Relaxed structures from a DFT study of Ag on Zn's site in ZnInGaO4 (R3m)

They can include metastable forms and reference structures, such as a clean host or a free molecule. Learned potentials proposed many of the starting structures, and made any amorphous part.

A periodic cell (AgGa25In25O100Zn24, charge +1), relaxed in r2SCAN:
175
Lattice="-8.2766 -4.7785 8.5883 0 9.557 8.5883 -8.2766 4.7785 -8.5883" pbc="T T T"
Ag -8.28 4.784 -8.452
O -8.278 4.781 -6.398
Ga -10.009 3.773 -6.072
Ga -6.542 3.774 -6.073
Ga -8.275 6.78 -6.07
O -9.881 3.85 -4.163
O -6.674 3.852 -4.163
O -8.275 6.632 -4.161
In -9.929 1.908 -3.052
In -6.626 1.908 -3.059
In -11.585 4.78 -3.054
In -4.967 4.781 -3.059
In -9.934 7.642 -3.053
In -13.24 1.913 -3.048
In -3.315 1.912 -3.047
In -8.276 4.777 -2.986
In -6.619 7.642 -3.049
In -8.277 10.507 -3.049
O -11.569 2.877 -1.997
O -8.276 2.86 -1.984
O -4.985 2.877 -1.999
O -9.935 5.735 -1.984
O -6.617 5.735 -1.984
O -8.277 8.579 -1.996
Zn -14.834 2.93 -0.029
Zn -11.571 2.874 -0.02
Zn -8.275 2.863 -0.007
Zn -4.979 2.873 -0.02
Zn -1.713 2.932 -0.032
Zn -9.933 5.733 -0.006
Zn -6.618 5.732 -0.006
Zn -8.275 8.58 -0.019
Zn -9.955 11.379 -0.03
Zn -6.595 11.384 -0.035
O -13.235 1.91 0.55
O -8.276 4.777 0.548
O -9.931 1.909 0.554
O -6.62 1.909 0.555
O -3.313 1.912 0.55
O -11.588 4.778 0.555
O -4.964 4.777 0.555
O -9.933 7.644 0.555
O -6.619 7.643 0.555
O -8.273 10.502 0.551
Ga -11.561 -0.961 2.528
Ga -8.275 -0.954 2.53
Ga -4.99 -0.961 2.529
O -13.213 0.007 2.53
O -9.922 0.006 2.518
O -6.628 0.006 2.516
O -3.337 0.007 2.521
Ga -13.228 1.916 2.529
Ga -9.928 1.915 2.528
Ga -6.623 1.914 2.528
Ga -3.321 1.917 2.53
O -14.873 2.886 2.517
O -11.582 2.868 2.504
O -8.275 2.868 2.506
O -4.967 2.867 2.504
O -1.675 2.886 2.523
Ga -14.888 4.8 2.529
Ga -11.581 4.777 2.528
Ga -8.276 4.777 2.527
Ga -4.97 4.777 2.528
Ga -1.663 4.8 2.529
O -13.23 5.737 2.518
O -9.929 5.731 2.505
O -6.622 5.73 2.505
O -3.32 5.736 2.517
Ga -13.241 7.643 2.529
Ga -9.929 7.639 2.529
Ga -6.623 7.638 2.528
Ga -3.311 7.642 2.531
O -11.584 8.587 2.519
O -8.276 8.593 2.504
O -4.967 8.587 2.518
Ga -11.602 10.49 2.529
Ga -8.274 10.495 2.53
Ga -4.949 10.49 2.528
O -9.937 11.433 2.522
O -6.614 11.434 2.533
O -11.584 -0.96 4.478
O -8.275 -0.95 4.483
O -4.967 -0.958 4.478
O -13.24 1.917 4.479
O -9.932 1.916 4.48
O -6.62 1.916 4.48
O -3.313 1.912 4.479
O -14.9 4.778 4.478
O -11.583 4.775 4.48
O -8.277 4.778 4.48
O -4.971 4.774 4.48
O -1.655 4.779 4.479
O -13.24 7.642 4.483
O -9.928 7.641 4.481
O -6.626 7.641 4.48
O -3.314 7.64 4.484
O -11.591 10.511 4.479
O -8.281 10.504 4.48
O -4.961 10.509 4.479
In -9.931 0.012 5.547
In -6.621 0.012 5.549
In -13.232 5.728 5.546
In -3.322 5.727 5.549
In -11.578 8.593 5.546
In -4.976 8.592 5.549
In -8.277 -2.84 5.562
In -11.58 2.87 5.56
In -8.277 2.87 5.555
In -4.973 2.87 5.559
In -9.928 5.731 5.556
In -6.625 5.731 5.555
In -14.876 8.588 5.561
In -8.277 8.59 5.561
In -1.679 8.587 5.564
O -9.943 -1.91 6.605
O -6.611 -1.909 6.605
O -11.594 0.952 6.608
O -8.276 0.955 6.616
O -4.96 0.952 6.609
O -13.247 3.821 6.61
O -9.93 3.823 6.619
O -6.623 3.822 6.618
O -3.305 3.818 6.61
O -14.901 6.681 6.603
O -11.589 6.689 6.617
O -8.277 6.686 6.619
O -4.966 6.687 6.617
O -1.652 6.678 6.604
O -13.239 9.562 6.604
O -9.934 9.56 6.61
O -6.622 9.562 6.608
O -3.317 9.564 6.607
Zn -11.598 0.97 8.577
Zn -8.275 0.974 8.583
Zn -4.953 0.971 8.578
Zn -13.234 3.803 8.579
Zn -9.926 3.825 8.585
Zn -6.626 3.825 8.584
Zn -3.319 3.802 8.579
Zn -11.572 6.679 8.584
Zn -8.277 6.683 8.586
Zn -4.981 6.678 8.584
Zn -13.16 9.571 8.555
Zn -9.913 9.558 8.578
Zn -6.639 9.558 8.577
Zn -3.392 9.57 8.56
O -8.274 -2.642 9.142
O -14.703 8.483 9.149
O -1.846 8.481 9.145
O -9.939 0.035 9.153
O -6.612 0.037 9.153
O -11.578 2.87 9.152
O -8.277 2.875 9.161
O -4.975 2.871 9.151
O -13.217 5.707 9.154
O -9.925 5.729 9.162
O -6.629 5.729 9.161
O -3.338 5.705 9.153
O -11.552 8.589 9.154
O -8.276 8.591 9.152
O -5 8.588 9.153
O -8.275 0.968 11.121
Ga -8.276 2.878 11.126
O -9.933 3.82 11.12
O -6.618 3.82 11.116
Ga -9.922 5.727 11.127
Ga -6.631 5.727 11.126
O -11.575 6.681 11.119
O -8.276 6.691 11.121
O -4.977 6.68 11.121
O -8.278 2.903 13.099
O -9.901 5.716 13.1
O -6.654 5.716 13.099
O -8.276 4.78 15.313

A periodic cell (AgGa25In25O100Zn24, atomic moments summing to 1 μB), relaxed in r2SCAN:
175
Lattice="-8.2766 -4.7785 8.5883 0 9.557 8.5883 -8.2766 4.7785 -8.5883" pbc="T T T"
Ag -8.284 4.781 -8.535
O -8.279 4.778 -6.302
Ga -9.98 3.79 -6.093
Ga -6.574 3.793 -6.095
Ga -8.274 6.744 -6.094
O -9.905 3.836 -4.16
O -6.649 3.836 -4.161
O -8.277 6.656 -4.161
In -13.241 1.911 -3.056
In -9.928 1.907 -3.071
In -6.625 1.907 -3.071
In -3.313 1.911 -3.054
In -11.587 4.781 -3.07
In -4.966 4.78 -3.071
In -9.935 7.641 -3.071
In -6.618 7.641 -3.071
In -8.277 10.508 -3.057
In -8.277 4.776 -3.035
O -11.571 2.874 -2.005
O -8.276 2.865 -2
O -4.983 2.874 -2.005
O -9.931 5.731 -1.999
O -6.621 5.731 -2
O -8.277 8.58 -2.005
Zn -11.575 2.872 -0.031
Zn -8.275 2.866 -0.026
Zn -4.974 2.87 -0.03
Zn -9.931 5.732 -0.026
Zn -6.62 5.731 -0.026
Zn -8.276 8.584 -0.031
O -13.23 1.916 0.543
O -9.927 1.913 0.545
O -6.623 1.913 0.546
O -3.318 1.914 0.541
O -11.583 4.778 0.545
O -8.276 4.777 0.541
O -4.969 4.777 0.546
O -9.931 7.639 0.545
O -6.622 7.638 0.545
O -8.277 10.496 0.543
Ga -11.573 -0.955 2.517
Ga -8.276 -0.955 2.519
Ga -4.979 -0.955 2.517
O -13.213 0.017 2.529
O -9.922 0.008 2.51
O -6.628 0.007 2.51
O -3.338 0.015 2.528
Ga -13.226 1.918 2.52
Ga -9.926 1.914 2.52
Ga -6.623 1.913 2.52
Ga -3.322 1.917 2.519
O -14.865 2.882 2.531
O -11.575 2.872 2.499
O -8.274 2.869 2.5
O -4.973 2.87 2.499
O -1.683 2.881 2.528
Ga -14.887 4.788 2.517
Ga -11.581 4.779 2.52
Ga -8.275 4.777 2.519
Ga -4.969 4.778 2.52
Ga -1.663 4.787 2.517
O -13.229 5.735 2.51
O -9.927 5.729 2.5
O -6.623 5.729 2.5
O -3.321 5.735 2.51
Ga -13.24 7.642 2.521
Ga -9.93 7.638 2.52
Ga -6.622 7.637 2.52
Ga -3.312 7.642 2.52
O -11.583 8.586 2.51
O -8.276 8.585 2.5
O -4.969 8.586 2.51
Ga -11.592 10.495 2.517
Ga -8.276 10.492 2.52
Ga -4.961 10.497 2.517
O -9.93 11.429 2.532
O -6.623 11.43 2.529
O -11.582 -0.959 4.468
O -4.97 -0.96 4.468
O -8.277 -0.949 4.47
O -13.231 1.916 4.474
O -9.929 1.918 4.473
O -6.622 1.916 4.473
O -3.321 1.915 4.472
O -14.898 4.782 4.468
O -11.582 4.776 4.473
O -8.277 4.777 4.472
O -4.971 4.774 4.473
O -1.656 4.781 4.468
O -13.24 7.641 4.472
O -9.928 7.639 4.473
O -6.627 7.638 4.473
O -3.317 7.64 4.471
O -11.593 10.508 4.468
O -8.276 10.497 4.474
O -4.961 10.507 4.468
In -8.277 -2.855 5.528
In -9.933 0.006 5.54
In -6.619 0.004 5.54
In -11.585 2.867 5.549
In -8.275 2.867 5.548
In -4.968 2.866 5.55
In -13.239 5.728 5.54
In -9.932 5.732 5.546
In -6.622 5.73 5.548
In -3.315 5.727 5.54
In -14.887 8.593 5.535
In -11.582 8.597 5.54
In -8.277 8.596 5.549
In -4.973 8.596 5.54
In -1.668 8.592 5.528
O -9.938 -1.909 6.59
O -6.614 -1.911 6.59
O -11.591 0.952 6.599
O -8.276 0.954 6.607
O -4.961 0.95 6.6
O -13.248 3.818 6.599
O -9.931 3.822 6.609
O -6.621 3.821 6.611
O -3.305 3.818 6.6
O -14.9 6.679 6.591
O -11.589 6.688 6.607
O -8.277 6.686 6.608
O -4.965 6.687 6.607
O -1.654 6.68 6.59
O -13.237 9.561 6.591
O -9.933 9.56 6.599
O -6.622 9.559 6.599
O -3.317 9.558 6.59
Zn -6.573 -1.864 8.55
Zn -1.674 6.621 8.549
Zn -9.972 -1.865 8.551
Zn -11.599 0.963 8.566
Zn -8.276 0.956 8.576
Zn -4.953 0.965 8.566
Zn -13.24 3.804 8.566
Zn -9.931 3.822 8.576
Zn -6.622 3.822 8.579
Zn -3.314 3.803 8.566
Zn -14.879 6.627 8.553
Zn -11.587 6.688 8.576
Zn -8.276 6.688 8.576
Zn -4.967 6.687 8.576
Zn -13.182 9.567 8.553
Zn -9.917 9.562 8.566
Zn -6.635 9.562 8.566
Zn -3.371 9.566 8.552
O -9.947 0.034 9.14
O -6.604 0.035 9.14
O -11.584 2.867 9.139
O -8.277 2.869 9.141
O -4.969 2.866 9.14
O -13.22 5.699 9.14
O -9.929 5.731 9.141
O -6.624 5.732 9.141
O -3.334 5.698 9.14
O -11.548 8.597 9.14
O -8.276 8.597 9.139
O -5.004 8.595 9.14
O -8.271 -2.607 9.164
O -14.675 8.469 9.167
O -1.88 8.463 9.166
O -8.275 0.952 11.093
Ga -8.276 2.866 11.108
O -9.933 3.819 11.095
O -6.617 3.82 11.093
Ga -9.93 5.732 11.107
Ga -6.62 5.733 11.108
O -11.588 6.689 11.091
O -8.275 6.691 11.095
O -4.963 6.688 11.093
O -8.275 2.868 13.057
O -9.932 5.732 13.056
O -6.623 5.73 13.057
O -8.281 4.779 15.148

A periodic cell (AgGa25In25O100Zn24, charge -1), relaxed in r2SCAN:
175
Lattice="-8.2766 -4.7785 8.5883 0 9.557 8.5883 -8.2766 4.7785 -8.5883" pbc="T T T"
Ga -9.949 3.811 -6.066
Ga -6.608 3.815 -6.071
O -8.28 4.778 -6.096
Ga -8.275 6.706 -6.066
O -9.931 3.826 -4.117
O -6.621 3.825 -4.12
O -8.276 6.69 -4.116
In -13.24 1.911 -3.05
In -9.931 1.907 -3.073
In -6.618 1.906 -3.067
In -11.592 4.782 -3.069
In -8.275 4.78 -3.053
In -4.959 4.78 -3.066
In -9.935 7.652 -3.067
In -6.616 7.651 -3.069
In -8.274 10.516 -3.05
In -3.308 1.911 -3.049
O -11.584 2.869 -1.994
O -8.273 2.867 -1.995
O -4.969 2.869 -1.993
O -9.931 5.737 -1.995
O -6.618 5.737 -1.994
O -8.275 8.6 -1.994
Zn -9.93 0.014 -0.022
Zn -6.623 0.013 -0.021
Zn -11.583 2.869 -0.027
Zn -8.275 2.872 -0.03
Zn -4.968 2.869 -0.024
Zn -13.229 5.728 -0.021
Zn -9.926 5.731 -0.03
Zn -6.622 5.732 -0.028
Zn -11.577 8.589 -0.022
Zn -8.274 8.596 -0.026
O -13.233 1.917 0.547
O -9.926 1.923 0.549
O -6.625 1.923 0.549
O -3.316 1.918 0.548
O -11.573 4.777 0.55
O -4.974 4.778 0.549
O -9.923 7.634 0.548
O -6.625 7.637 0.548
O -8.273 10.501 0.547
O -8.274 4.779 0.551
Ga -11.589 -0.941 2.512
Ga -8.275 -0.946 2.5
Ga -4.958 -0.939 2.509
O -9.927 0.012 2.502
O -6.623 0.012 2.5
Ga -13.225 1.92 2.529
Ga -9.926 1.917 2.523
Ga -6.623 1.917 2.523
Ga -3.324 1.922 2.529
O -11.571 2.875 2.509
O -8.274 2.873 2.513
O -4.978 2.876 2.505
Ga -14.884 4.768 2.512
Ga -11.579 4.78 2.524
Ga -8.274 4.779 2.526
Ga -4.969 4.78 2.523
Ga -1.663 4.769 2.513
O -13.227 5.731 2.501
O -9.925 5.731 2.512
O -6.623 5.731 2.509
O -3.32 5.733 2.502
Ga -13.232 7.64 2.503
Ga -9.927 7.64 2.522
Ga -6.62 7.639 2.523
Ga -3.315 7.642 2.503
O -11.577 8.59 2.499
O -8.272 8.584 2.504
O -4.971 8.593 2.501
Ga -11.568 10.507 2.506
Ga -8.272 10.493 2.527
Ga -4.977 10.509 2.513
O -13.218 0.032 2.567
O -3.333 0.036 2.58
O -14.855 2.871 2.572
O -1.693 2.873 2.572
O -9.911 11.426 2.582
O -6.634 11.431 2.566
O -8.277 -0.939 4.448
O -13.23 7.641 4.45
O -11.573 -0.962 4.468
O -4.979 -0.959 4.467
O -13.217 1.924 4.496
O -9.926 1.916 4.477
O -6.626 1.916 4.477
O -3.336 1.928 4.496
O -14.894 4.796 4.469
O -11.582 4.782 4.477
O -8.276 4.78 4.48
O -4.971 4.783 4.477
O -1.657 4.799 4.47
O -9.93 7.64 4.476
O -6.62 7.64 4.476
O -3.324 7.641 4.45
O -11.596 10.504 4.464
O -8.273 10.485 4.494
O -4.951 10.503 4.468
In -8.274 -2.858 5.459
In -9.93 0 5.545
In -6.622 -0.001 5.542
In -13.242 5.737 5.546
In -9.934 5.737 5.549
In -3.31 5.738 5.545
In -14.888 8.599 5.465
In -11.586 8.603 5.542
In -4.964 8.601 5.546
In -1.659 8.599 5.459
In -11.582 2.871 5.556
In -8.276 2.866 5.552
In -4.971 2.872 5.557
In -6.619 5.736 5.552
In -8.276 8.597 5.554
O -9.92 -1.918 6.581
O -6.629 -1.921 6.579
O -8.275 0.95 6.612
O -11.583 0.951 6.604
O -4.969 0.951 6.604
O -13.245 3.828 6.603
O -9.929 3.826 6.606
O -6.623 3.825 6.61
O -3.307 3.83 6.602
O -14.897 6.7 6.583
O -11.592 6.696 6.611
O -8.277 6.689 6.605
O -4.961 6.693 6.611
O -1.652 6.705 6.581
O -13.247 9.555 6.582
O -9.936 9.56 6.602
O -6.615 9.558 6.603
O -3.298 9.552 6.582
Zn -9.94 -1.915 8.547
Zn -6.606 -1.916 8.544
Zn -14.904 6.685 8.549
Zn -1.642 6.673 8.542
Zn -13.241 9.568 8.549
Zn -3.314 9.573 8.545
Zn -8.274 0.911 8.588
Zn -11.596 0.952 8.568
Zn -13.249 3.816 8.567
Zn -9.934 3.821 8.573
Zn -6.617 3.821 8.579
Zn -11.622 6.713 8.588
Zn -8.276 6.694 8.572
Zn -4.927 6.711 8.589
O -9.96 0.003 9.134
O -6.588 0.001 9.134
O -11.591 2.864 9.125
O -8.277 2.853 9.115
O -4.957 2.86 9.124
O -13.253 5.707 9.132
O -9.941 5.74 9.114
O -6.61 5.742 9.111
O -3.297 5.701 9.128
O -11.569 8.628 9.131
O -8.277 8.61 9.122
O -4.985 8.627 9.131
O -8.272 -2.595 9.239
O -14.676 8.475 9.232
O -1.908 8.451 9.242
O -8.273 0.923 11.044
O -11.611 6.706 11.043
O -4.931 6.707 11.033
Ga -8.274 2.845 11.071
O -9.934 3.82 11.066
O -6.611 3.82 11.062
Ga -9.947 5.745 11.069
Ga -6.596 5.747 11.068
O -8.272 6.697 11.06
O -8.272 2.817 12.992
O -9.977 5.762 12.991
O -6.572 5.759 12.989
O -8.275 4.782 14.914
Ag -8.317 4.776 17.065

A periodic cell (AgGa9In9O36Zn8, charge +2, net moment 1 μB), relaxed in HSE06:
63
Lattice="-4.966 -8.6013 0 4.966 -8.6013 0 -1.6553 -4.7785 8.5883" pbc="T T T"
Ag -0.032 -17.138 0.147
O 0.043 -15.118 0.535
O 3.226 -9.67 0.534
O 1.684 -6.699 0.536
O -1.65 -12.402 0.567
O 1.663 -12.41 0.564
O -3.2 -9.646 0.558
O -0.004 -9.553 0.557
O -1.639 -6.693 0.562
O 0.014 -3.84 0.566
O 0.001 -17.179 2.195
O -1.642 -14.322 2.489
O 1.681 -14.321 2.519
Ga -1.642 -12.413 2.535
Ga 1.671 -12.416 2.54
O -3.31 -11.467 2.534
O 0.022 -11.468 2.517
O 3.328 -11.473 2.524
Ga 0.009 -9.56 2.534
O -1.654 -8.598 2.515
O 1.672 -8.614 2.47
Ga -1.634 -6.679 2.538
Ga 1.674 -6.692 2.514
O 0.022 -5.742 2.506
Ga 0.009 -3.84 2.544
Ga 0.016 -15.197 2.559
Ga -3.259 -9.586 2.595
Ga 3.27 -9.595 2.573
O 0.011 -15.337 4.446
O -1.594 -18.115 4.451
O -3.289 -15.296 4.457
O -4.99 -12.441 4.506
O -1.646 -12.421 4.476
O 1.696 -12.431 4.507
O -3.357 -9.517 4.467
O 0.012 -9.543 4.469
O -1.645 -6.644 4.504
In -1.656 -14.334 5.526
In 1.647 -14.337 5.535
In -3.306 -11.47 5.531
In 0.007 -11.458 5.531
In 3.324 -11.429 5.535
In -1.641 -8.589 5.53
In 1.664 -8.58 5.53
In 0.035 -5.742 5.537
In 0.002 -17.184 5.614
O -1.657 -16.23 6.601
O -3.311 -13.376 6.592
O 0.005 -13.387 6.577
O -4.95 -10.508 6.59
O -1.661 -10.498 6.58
O 1.671 -10.488 6.572
O -3.289 -7.632 6.589
O 0.003 -7.631 6.588
O -1.665 -4.734 6.759
Zn -0.053 -13.356 8.535
Zn -3.243 -13.335 8.539
Zn -4.868 -10.454 8.545
Zn 1.615 -10.451 8.536
Zn -3.294 -7.756 8.543
Zn 0.002 -7.746 8.536
Zn -1.648 -16.247 8.578
Zn -1.637 -10.525 8.563

A periodic cell (AgGa9In9O36Zn8, charge +1), relaxed in HSE06:
63
Lattice="-4.966 -8.6013 0 4.966 -8.6013 0 -1.6553 -4.7785 8.5883" pbc="T T T"
Ag 0.002 -17.185 0.157
O 1.667 -6.685 0.539
O 0.015 -15.089 0.556
O -1.644 -12.411 0.571
O 1.661 -12.415 0.562
O -3.132 -9.652 0.577
O 3.156 -9.657 0.559
O 0.004 -9.557 0.571
O -1.642 -6.685 0.565
O 0.012 -3.821 0.566
O 0.008 -17.191 2.171
Ga 0.012 -15.2 2.52
O -1.66 -14.323 2.529
O 1.687 -14.321 2.534
Ga -1.641 -12.418 2.525
Ga 1.672 -12.422 2.533
O 0.025 -11.471 2.53
O 3.324 -11.487 2.541
Ga -3.226 -9.594 2.522
Ga 0.012 -9.554 2.524
Ga 3.248 -9.595 2.516
O 1.652 -8.584 2.528
Ga -1.633 -6.672 2.542
Ga 1.662 -6.681 2.517
O 0.016 -5.732 2.511
Ga 0.006 -3.834 2.542
O -3.309 -11.491 2.566
O -1.626 -8.573 2.564
O -1.593 -18.124 4.424
O 0.013 -15.343 4.427
O -3.353 -9.521 4.428
O -3.302 -15.284 4.474
O -4.994 -12.448 4.517
O -1.635 -12.417 4.476
O 1.697 -12.437 4.515
O 0.013 -9.559 4.474
O -1.639 -6.634 4.517
In -1.652 -14.335 5.509
In 1.648 -14.343 5.545
In -3.304 -11.465 5.508
In 0.008 -11.46 5.534
In 3.325 -11.438 5.54
In -1.645 -8.592 5.508
In 1.668 -8.586 5.507
In 0.006 -17.194 5.581
In 0.033 -5.74 5.577
O -1.65 -16.237 6.589
O -3.292 -13.364 6.586
O 0 -13.39 6.569
O -4.949 -10.506 6.582
O -1.667 -10.493 6.575
O 1.675 -10.488 6.566
O 0.006 -7.651 6.584
O -3.296 -7.644 6.581
O -1.654 -4.766 6.769
Zn -3.25 -13.35 8.546
Zn -0.047 -13.361 8.54
Zn 1.622 -10.462 8.536
Zn 0.013 -7.698 8.544
Zn -1.649 -16.239 8.574
Zn -4.902 -10.471 8.552
Zn -1.65 -10.506 8.56
Zn -3.303 -7.704 8.551

A periodic cell (AgGa9In9O36Zn8, net moment 1 μB), relaxed in HSE06:
63
Lattice="-4.966 -8.6013 0 4.966 -8.6013 0 -1.6553 -4.7785 8.5883" pbc="T T T"
Zn -0.018 -11.458 0.006
Ag -0.032 -17.181 0.072
O 1.644 -6.683 0.544
O -0.009 -15.042 0.599
O -1.676 -12.417 0.568
O 1.647 -12.419 0.562
O -3.127 -9.664 0.6
O 3.091 -9.675 0.6
O -0.017 -9.543 0.568
O -1.671 -6.681 0.562
O -0.016 -3.814 0.563
O -0.018 -17.191 2.301
Ga -0.014 -15.231 2.515
Ga -1.672 -12.417 2.522
Ga 1.646 -12.418 2.519
O -0.01 -11.461 2.496
Ga -3.282 -9.573 2.511
Ga 3.252 -9.574 2.514
Ga -0.013 -9.545 2.522
Ga -1.66 -6.676 2.534
Ga 1.637 -6.678 2.527
O -0.008 -5.729 2.5
Ga -0.014 -3.825 2.535
O -1.695 -14.322 2.558
O 1.668 -14.321 2.57
O -3.332 -11.486 2.571
O 3.305 -11.486 2.572
O -1.65 -8.573 2.57
O 1.624 -8.572 2.558
O -1.639 -18.125 4.447
O -0.02 -15.321 4.447
O -3.359 -9.529 4.445
O -3.333 -15.277 4.49
O -4.985 -12.437 4.493
O -1.654 -12.409 4.479
O 1.629 -12.409 4.483
O -0.013 -9.564 4.479
O -1.653 -6.665 4.493
In -1.674 -14.33 5.52
In 1.632 -14.331 5.506
In -3.326 -11.459 5.506
In -0.018 -11.457 5.549
In 3.296 -11.448 5.505
In -1.671 -8.591 5.506
In 1.642 -8.587 5.519
In -0.02 -17.19 5.571
In -0.006 -5.73 5.568
O -1.675 -16.234 6.603
O -3.316 -13.357 6.588
O -0.02 -13.383 6.574
O -4.978 -10.505 6.576
O -1.689 -10.492 6.588
O 1.649 -10.491 6.574
O -0.021 -7.65 6.588
O -3.322 -7.637 6.576
O -1.687 -4.759 6.583
Zn -0.053 -13.366 8.545
Zn -4.947 -10.481 8.544
Zn 1.615 -10.473 8.544
Zn -3.328 -7.678 8.544
Zn -3.29 -13.357 8.552
Zn -1.673 -10.503 8.571
Zn -0.01 -7.675 8.552

A periodic cell (AgGa9In9O36Zn8, charge -1), relaxed in HSE06:
63
Lattice="-4.966 -8.6013 0 4.966 -8.6013 0 -1.6553 -4.7785 8.5883" pbc="T T T"
Zn -0.002 -11.467 0.024
Zn -0.003 -5.733 0.003
O -1.679 -12.42 0.557
O 1.674 -12.436 0.563
O -3.189 -9.627 0.606
O -0.016 -9.539 0.557
O -1.666 -6.679 0.561
O 1.656 -6.691 0.554
O -0.015 -3.819 0.561
O 0.012 -14.983 0.673
O 3.045 -9.725 0.675
O -0.027 -17.187 2.516
Ga -0.011 -15.26 2.531
Ga -1.668 -12.419 2.518
Ga 1.656 -12.424 2.503
O -3.314 -11.476 2.536
O -0.011 -11.461 2.46
Ga 3.278 -9.563 2.532
Ga -3.322 -9.55 2.492
Ga -0.01 -9.547 2.518
O -1.65 -8.593 2.537
Ga -1.65 -6.697 2.525
Ga 1.646 -6.684 2.54
O 0.004 -5.736 2.497
Ga 0.009 -3.823 2.525
O -1.702 -14.32 2.585
O 1.691 -14.331 2.63
O 3.325 -11.501 2.632
O 1.619 -8.567 2.586
O 1.578 -12.379 4.444
O -1.667 -18.133 4.478
O -3.314 -15.288 4.509
O -0.027 -15.293 4.477
O -4.905 -12.429 4.46
O -1.644 -12.407 4.484
O -0.009 -9.574 4.484
O -3.323 -9.549 4.462
O -1.62 -6.738 4.46
In 1.65 -14.332 5.437
In 3.306 -11.463 5.436
In -0.007 -17.198 5.541
In -3.309 -11.462 5.523
In -1.659 -8.604 5.523
In 0.01 -5.738 5.536
In -1.662 -14.326 5.555
In -0.008 -11.463 5.566
In 1.645 -8.598 5.555
O -1.67 -4.768 6.338
O -1.655 -16.246 6.618
O -3.306 -13.364 6.602
O 0.002 -13.385 6.588
O -4.977 -10.512 6.567
O -1.673 -10.501 6.611
O 1.661 -10.509 6.588
O -0.01 -7.655 6.602
O -3.315 -7.634 6.567
Ag 3.125 -13.279 8.483
Zn -4.953 -10.505 8.532
Zn -3.312 -7.663 8.531
Zn -3.33 -13.379 8.576
Zn -0.023 -13.378 8.557
Zn 1.642 -10.495 8.557
Zn -0.01 -7.63 8.577

A periodic cell (AgGa9In9O36Zn8, charge +3), relaxed in HSE06:
63
Lattice="-4.966 -8.6013 0 4.966 -8.6013 0 -1.6553 -4.7785 8.5883" pbc="T T T"
Zn 0.072 -5.775 0.021
O -3.421 -9.493 0.122
Ag 4.082 -8.092 0.103
O 0.031 -15.004 0.516
O 3.076 -9.729 0.518
O 1.888 -6.825 0.51
O 1.672 -12.434 0.558
O -1.694 -12.316 0.599
O -0.114 -9.578 0.599
O -1.617 -6.674 0.569
O 0.005 -3.864 0.569
O -0.02 -17.191 2.352
O 0.07 -5.773 2.45
Ga -0.003 -15.236 2.533
O -1.646 -14.295 2.506
Ga -1.662 -12.376 2.55
Ga 1.677 -12.436 2.508
O -3.358 -11.355 2.465
Ga -0.045 -9.574 2.55
Ga 3.262 -9.581 2.533
O -1.777 -8.616 2.465
O 1.624 -8.628 2.506
Ga -1.631 -6.693 2.527
Ga 1.72 -6.727 2.519
Ga 0.016 -3.841 2.527
O 1.674 -14.345 2.592
O 0.042 -11.492 2.561
O 3.328 -11.48 2.593
Ga -3.392 -9.51 2.763
O -1.61 -18.07 4.437
O -0.053 -15.374 4.438
O -3.262 -15.319 4.454
O -4.989 -12.498 4.533
O -1.679 -12.395 4.476
O -0.037 -9.55 4.476
O -1.603 -6.631 4.534
O 1.744 -12.475 4.561
O -3.343 -9.538 4.605
In 1.564 -14.425 5.357
In 3.344 -11.344 5.356
In -1.653 -14.342 5.505
In 0.009 -11.473 5.532
In 1.663 -8.598 5.505
In 0.117 -5.801 5.512
In -3.29 -11.482 5.606
In -1.632 -8.611 5.606
In -0.021 -17.19 5.663
O 0.03 -13.42 6.534
O 1.706 -10.516 6.534
O -1.669 -16.238 6.621
O -3.278 -13.395 6.582
O -4.995 -10.556 6.572
O -1.616 -10.534 6.645
O 0.031 -7.665 6.582
O -3.287 -7.598 6.572
O -5.954 -13.767 7.762
Zn -3.339 -18.877 8.475
Zn -0.22 -13.473 8.476
Zn -3.299 -13.313 8.547
Zn -4.863 -10.485 8.52
Zn -3.284 -7.749 8.52
Zn -0.052 -7.69 8.547
Zn -1.65 -16.25 8.585

A periodic cell (AgGa9In9O36Zn8, charge +2, net moment 1 μB), relaxed in HSE06:
63
Lattice="-4.966 -8.6013 0 4.966 -8.6013 0 -1.6553 -4.7785 8.5883" pbc="T T T"
Zn 0.004 -11.46 0
Ag -4.939 -8.607 0.05
O 1.661 -6.681 0.547
O -0.007 -15.174 0.552
O -1.65 -12.421 0.558
O 1.663 -12.417 0.56
O -3.182 -9.618 0.558
O 3.214 -9.592 0.551
O 0.009 -9.547 0.558
O -1.644 -6.69 0.562
O 0.016 -3.816 0.562
O 0.021 -17.204 2.29
O -1.629 -14.335 2.486
O 1.65 -14.338 2.49
Ga -1.64 -12.418 2.539
Ga 1.662 -12.416 2.531
O -3.295 -11.453 2.51
O 0.013 -11.464 2.498
O 3.32 -11.445 2.49
Ga 0.013 -9.556 2.54
O -1.651 -8.604 2.511
O 1.678 -8.606 2.486
Ga -1.642 -6.686 2.532
Ga 1.67 -6.686 2.519
O 0.014 -5.73 2.505
Ga 0.013 -3.818 2.532
Ga 0.007 -15.26 2.607
Ga -3.266 -9.571 2.623
Ga 3.296 -9.562 2.607
O -1.599 -18.12 4.486
O -3.282 -15.295 4.458
O 0.006 -15.341 4.486
O -4.97 -12.415 4.477
O -1.647 -12.425 4.475
O 1.685 -12.429 4.476
O -3.343 -9.526 4.503
O 0.016 -9.545 4.476
O -1.655 -6.671 4.477
In -1.653 -14.332 5.542
In 1.65 -14.34 5.516
In -3.302 -11.468 5.543
In 0.007 -11.46 5.524
In 3.323 -11.443 5.516
In -1.641 -8.589 5.543
In 1.665 -8.585 5.543
In 0.033 -5.74 5.488
In 0.007 -17.194 5.644
O -1.661 -16.23 6.615
O -3.314 -13.375 6.585
O 0.012 -13.377 6.577
O -4.963 -10.526 6.612
O -1.652 -10.501 6.591
O 1.671 -10.505 6.577
O -3.286 -7.622 6.612
O 0.006 -7.625 6.586
O -1.64 -4.775 6.609
Zn -3.223 -13.332 8.534
Zn -0.072 -13.326 8.53
Zn 1.584 -10.46 8.53
Zn 0.013 -7.727 8.535
Zn -4.882 -10.468 8.563
Zn -1.651 -10.504 8.568
Zn -3.298 -7.724 8.563
